Trigonal Au8OF6 from first principles

Au8OF6 was built from Ag8SF6 (R-3) by replacing Ag by Au, then replacing S by O.

The geometry is from r2SCAN (our DFT code, 500 eV cutoff) under symmetry constraints. Single-point runs followed with LDA (Quantum ESPRESSO). Values from PBEsol (our DFT code) and the hybrid HSE06 (our DFT code) follow a separate relaxation.

Computing times, on virtual CPUs of a shared AMD EPYC server
Method | k-points | One run
r2SCAN (our DFT code) | 5×5×5 | 58 s on 1 CPU
PBEsol (our DFT code) | 5×5×5 | 36 s on 1 CPU
LDA (Quantum ESPRESSO) | 5×5×5 | not given
r2SCAN+D3(BJ)-ATM (our DFT code) | 5×5×5 | 52 s on 1 CPU
mTASK (VASP) | 5×5×5 | not given
HSE06 (our DFT code) | 5×5×5 | 39 s on 8 CPUs
One run is the wall time to compute the 15-atom cell from scratch, at fixed geometry with those k-points, plus any analysis of its bands, orbitals and charges, which differs between methods.

A machine-learned potential finds that this structure, once disturbed, distorts and gains at least 111 meV per atom. The density of states is a broadened average over interpolated bands, and can be 20% or more from the value at the Fermi level itself.

The crystal is trigonal, R-3 (No. 148, hexagonal axes), with a = 9.053 Å, c = 9.889 Å. Its sites are F 18f (0.0653, 0.4085, 0.264); O 3a (0, 0, 0); Au 6c (0, 0, 0.355), 18f (0.0035, 0.1960, 0.142).

At 0 K, r2SCAN finds it unstable, with imaginary vibration at the zone centre (down to 81i cm⁻¹).

Property | Method and value
Formation energy (eV/atom) | r2SCAN gives −0.396, PBEsol gives −0.237, HSE06 gives −0.251
Volume per atom (Å³) | r2SCAN gives 15.60, PBEsol gives 15.21, HSE06 gives 16.99
Bulk modulus (GPa) | PBEsol gives 99
Density of states within 0.4 eV of E_F (states/eV per atom) | r2SCAN gives 0.37, PBEsol gives 0.46, LDA gives 0.46
Shear modulus (GPa) | PBEsol gives 8
Debye temperature from elasticity (K) | PBEsol gives 110
Highest phonon at Γ (cm⁻¹) | r2SCAN gives 387, PBEsol gives 366, HSE06 gives 469

It has no band gap in r2SCAN, and the states at the Fermi level are mainly Au d. The machine-learned potential SevenNet-l3i5 has no result, as it relaxes the parent to another structure.